Relaxed structures: NaCoO2

In NaCoO2, every Na atom was replaced by Li or Ag. Each began in the structure of NaCoO2, and the atoms and the lattice relaxed within its symmetry.

LiCoO2 (R-3m), relaxed in LDA (our DFT code):
{"group": "R-3m", "cell": {"a": 2.786, "c": 13.541}, "sites": [["Co", "3b", 0, 0, 0.5], ["Li", "3a", 0, 0, 0], ["O", "6c", 0, 0, 0.2395]]}

AgCoO2 (R-3m), unstable to distortion according to a learned potential, relaxed in revPBE (SIESTA):
{"group": "R-3m", "cell": {"a": 2.875, "c": 18.732}, "sites": [["Ag", "3a", 0, 0, 0], ["Co", "3b", 0, 0, 0.5], ["O", "6c", 0, 0, 0.2193]]}

AgCoO2 (R-3m), held on the lattice of NaCoO2, relaxed in PBEsol (VASP):
{"group": "R-3m", "cell": {"a": 2.89, "c": 15.381}, "sites": [["Ag", "3a", 0, 0, 0], ["Co", "3b", 0, 0, 0.5], ["O", "6c", 0, 0, 0.2247]]}

AgCoO2 (R-3m), held on the lattice of NaCoO2, relaxed in LDA (our DFT code):
{"group": "R-3m", "cell": {"a": 2.858, "c": 15.066}, "sites": [["Ag", "3a", 0, 0, 0], ["Co", "3b", 0, 0, 0.5], ["O", "6c", 0, 0, 0.2249]]}

AgCoO2 (R-3m), held on the lattice of NaCoO2, relaxed in revPBE (SIESTA):
{"group": "R-3m", "cell": {"a": 2.956, "c": 15.738}, "sites": [["Ag", "3a", 0, 0, 0], ["Co", "3b", 0, 0, 0.5], ["O", "6c", 0, 0, 0.2245]]}
